Relaxed structures: Ti2In

Films of Ti2In were cut with (001) or (010) faces. Each has the bulk's composition, and bare surfaces. Indices refer to the conventional cell of the ordered crystal (Cmcm). The in-plane lattice was held at the bulk's, and all atoms relaxed.

The (001) surface of Ti2In (Cmcm), 12.0 Å film, relaxed in r2SCAN:
15
Lattice="3.1265 0 0 -1.5633 7.2817 0 0 0 22.5955" pbc="T T F"
In 1.563 1.513 6.344
Ti 0 3.966 6.484
Ti 1.563 6.262 6.573
Ti 0 1.044 8.838
Ti 1.563 3.366 8.836
In 0 5.768 8.922
In 1.563 1.424 11.298
Ti 0 3.84 11.298
Ti 1.563 6.146 11.298
In 0 5.768 13.674
Ti 0 1.044 13.758
Ti 1.563 3.366 13.76
Ti 1.563 6.262 16.023
Ti 0 3.966 16.112
In 1.563 1.513 16.252

The (001) surface of Ti2In (Cmcm), 12.0 Å film, relaxed in PBEsol:
15
Lattice="3.0975 0 0 -1.5487 7.2222 0 0 0 22.5955" pbc="T T F"
In 1.549 1.498 6.381
Ti 0 3.941 6.557
Ti 1.549 6.214 6.61
Ti 0 1.021 8.861
Ti 1.549 3.329 8.851
In 0 5.719 8.945
In 1.549 1.42 11.298
Ti 0 3.82 11.298
Ti 1.549 6.11 11.298
Ti 0 1.021 13.734
Ti 1.549 3.329 13.745
In 0 5.719 13.65
Ti 0 3.941 16.038
Ti 1.549 6.214 15.986
In 1.549 1.498 16.214

The (010) surface of Ti2In (Cmcm), 14.4 Å film, relaxed in r2SCAN:
12
Lattice="4.8457 0 0 0 3.1265 0 0 0 25.2796" pbc="T T F"
Ti 1.211 0 6.665
In 3.634 1.563 6.67
Ti 1.211 1.563 8.845
Ti 3.634 0 9.185
In 1.211 0 11.247
Ti 3.634 1.563 11.483
Ti 1.211 1.563 13.797
In 3.634 0 14.033
Ti 1.211 0 16.094
Ti 3.634 1.563 16.434
Ti 3.634 0 18.614
In 1.211 1.563 18.609

The (010) surface of Ti2In (Cmcm), 14.4 Å film, relaxed in PBEsol:
12
Lattice="4.8029 0 0 0 3.0975 0 0 0 25.2796" pbc="T T F"
Ti 1.201 0 6.703
In 3.602 1.549 6.729
Ti 1.201 1.549 8.864
Ti 3.602 0 9.222
In 1.201 0 11.254
Ti 3.602 1.549 11.5
Ti 1.201 1.549 13.779
In 3.602 0 14.026
Ti 1.201 0 16.058
Ti 3.602 1.549 16.415
Ti 3.602 0 18.577
In 1.201 1.549 18.551
